Pu3Al (P4mm)

Pu3Al was built from Pu3Ga (P4/mmm) by replacing Ga by Al.

Structure relaxed by PBEsol in the program VASP. Relaxed separately: the machine-learned potential PET-OMat-S.

Computing times, on virtual CPUs of a shared AMD EPYC server
Method | k-points | One run
PBEsol (VASP) | 8×8×5 | 3.3 min on 6 CPUs
r2SCAN-L (VASP) | 8×8×5 | 46 min on 2 CPUs
mBEEF (VASP) | 8×8×5 | 36 min on 4 CPUs
PET-OMat-S | n/a | under 1 s on 1 CPU
One run is the wall time to compute the 8-atom cell from scratch, at fixed geometry with those k-points, plus any analysis of its bands, orbitals and charges, which differs between methods.

Several 5f metals to which DFT gives moments, such as δ-Pu and UAl2, really have no magnetic order. Spin-orbit coupling is strong in a 5f shell, and a method leaves it out unless its name or settings say otherwise. Spin-orbit coupling splits 5f bands by about 1 eV, so the gaps, masses and densities of states of a method without it are rough. Energies that count from Pu use its fcc form with parallel spins, and not the stable α phase. PBEsol: Without a Hubbard U, the 5f levels lie too near the Fermi level, and PBEsol's volumes for magnetic 5f compounds are typically 4 to 5% below the measured ones. The density of states is a broadened average over interpolated bands, and can be 20% or more from the value at the Fermi level itself. Bulk Pu3Al was computed with one antiparallel order, which can lower its symmetry. At its relaxed geometry under PBEsol, the parallel order ends within 15 meV per magnetic atom, so the true order is left open.

Property | Method and value
Formation energy (eV/atom) | PBEsol gives −0.388, PET-OMat-S gives −0.112
Volume per atom (Å³) | PBEsol gives 19.27, PET-OMat-S gives 21.19
Bulk modulus (GPa) | PET-OMat-S gives 65
Density of states within 0.4 eV of E_F (states/eV per atom) | PBEsol gives 2.46

It has no band gap in PBEsol, and the states at the Fermi level are mainly Pu f. r2SCAN-L in the program VASP disagrees on the density of states within 0.4 eV of E_F, giving 1.64 states/eV per atom. r2SCAN in our DFT code has no result, as it relaxes the crystal to another structure. r2SCAN in the program VASP has no result, as it relaxes the crystal to another structure.

At 0 K, PET-OMat-S finds no imaginary vibration in a supercell of 64 atoms.

Tetragonal, P4mm (No. 99), with a = 4.564 Å, c = 3.700 Å
Al 1a (0, 0, 0.041)
Pu 2c (0, 1/2, 0.557), 1b (1/2, 1/2, 0.846)